Relaxed structures: LuBiO3

In LuBiO3 at 2 GPa, every Lu atom was replaced by Sc, Y, In or La. Each began in the structure of LuBiO3, and the atoms and the lattice relaxed at 2 GPa within its symmetry.

ScBiO3 (R-3), at 2 GPa, relaxed in r2SCAN:
{"group": "R-3", "cell": {"a": 5.697, "c": 14.427}, "sites": [["Bi", "6c", 0, 0, 0.3641], ["O", "18f", 0.03, 0.6133, 0.4171], ["Sc", "6c", 0, 0, 0.1459]]}

ScBiO3 (R-3), at 2 GPa, relaxed in PBEsol:
{"group": "R-3", "cell": {"a": 5.66, "c": 14.485}, "sites": [["Bi", "6c", 0, 0, 0.3648], ["O", "18f", 0.0286, 0.4123, 0.4183], ["Sc", "6c", 0, 0, 0.1467]]}

YBiO3 (R-3), at 2 GPa, relaxed in r2SCAN:
{"group": "R-3", "cell": {"a": 6.003, "c": 14.503}, "sites": [["Bi", "6c", 0, 0, 0.3603], ["O", "18f", 0.0411, 0.7514, 0.7459], ["Y", "6c", 0, 0, 0.1385]]}

YBiO3 (R-3), at 2 GPa, relaxed in PBEsol:
{"group": "R-3", "cell": {"a": 5.959, "c": 14.506}, "sites": [["Bi", "6c", 0, 0, 0.3615], ["O", "18f", 0.0371, 0.7461, 0.7471], ["Y", "6c", 0, 0, 0.1394]]}

InBiO3 (R-3), at 2 GPa, relaxed in r2SCAN:
{"group": "R-3", "cell": {"a": 5.816, "c": 14.375}, "sites": [["Bi", "6c", 0, 0, 0.3656], ["In", "6c", 0, 0, 0.1425], ["O", "18f", 0.0372, 0.4143, 0.4149]]}

InBiO3 (R-3), at 2 GPa, relaxed in PBEsol:
{"group": "R-3", "cell": {"a": 5.798, "c": 14.455}, "sites": [["Bi", "6c", 0, 0, 0.3659], ["In", "6c", 0, 0, 0.1431], ["O", "18f", 0.0367, 0.6267, 0.4158]]}

LaBiO3 (R-3), at 2 GPa, relaxed in r2SCAN (doubtful: two programs disagree under PBEsol):
{"group": "R-3", "cell": {"a": 6.294, "c": 14.575}, "sites": [["Bi", "6c", 0, 0, 0.3572], ["La", "6c", 0, 0, 0.1294], ["O", "18f", 0.0313, 0.7544, 0.7421]]}

LaBiO3 (R-3), at 2 GPa, relaxed in PBEsol (doubtful: two programs disagree under PBEsol):
{"group": "R-3", "cell": {"a": 6.239, "c": 14.494}, "sites": [["Bi", "6c", 0, 0, 0.359], ["La", "6c", 0, 0, 0.1303], ["O", "18f", 0.0258, 0.7481, 0.7435]]}
